Crystal record: Hf2Mo3N5 (I4/mmm)

Hf2Mo3N5 was derived from Hf2Ti3N5 (I4/mmm; itself made from TiN by substitution) by replacing Ti by Mo.

The geometry is from PBEsol (Quantum ESPRESSO, 50 Ry cutoff) under symmetry constraints. Values from the machine-learned potential MACE-MPA-0 and PBE (VASP) follow a separate relaxation.

Computing times, on virtual CPUs of a shared server
Method | k-points | One run
PBEsol (Quantum ESPRESSO) | 11×11×11 | 4.5 min on 8 CPUs
PBE (VASP) | 11×11×11 | not given
MACE-MPA-0 | n/a | under 1 s on 1 CPU
One run is the wall time to compute the 10-atom cell from scratch, at fixed geometry with those k-points, plus any analysis of its bands, orbitals and charges, which differs between methods.

A machine-learned potential finds that this structure, once disturbed, distorts and gains at least 71 meV per atom. In a related crystal, the density of states at E_F still moved on a denser k-mesh. The density of states is a broadened average over interpolated bands, and can be 20% or more from the value at the Fermi level itself.

Property | PBEsol | MACE-MPA-0 | PBE
Formation energy (eV/atom) | −0.991 | −0.876 | −0.803
Volume per atom (Å³) | 10.54 | 11.08 | 10.87
Bulk modulus (GPa) | n/a | 293 | n/a
Density of states at E_F (states/eV per atom) | 0.48 | n/a | 0.51

It has no band gap in PBEsol, and the states at the Fermi level are mainly Mo d. Local-orbital LDA in the program SIESTA disagrees on the formation energy, giving −1.447 eV/atom.

At 0 K, MACE-MPA-0 finds it unstable, with imaginary vibration at the zone centre (down to 32i cm⁻¹).

{"space_group": "I4/mmm (No. 139)", "abc_angstrom": [3.086, 3.086, 22.143], "angles": [90, 90, 90], "sites": [["N", "4e", 0, 0, 0.303], ["N", "4e", 0, 0, 0.1039], ["N", "2b", 0, 0, 0.5], ["Mo", "4e", 0, 0, 0.209], ["Mo", "2a", 0, 0, 0], ["Hf", "4e", 0, 0, 0.4032]]}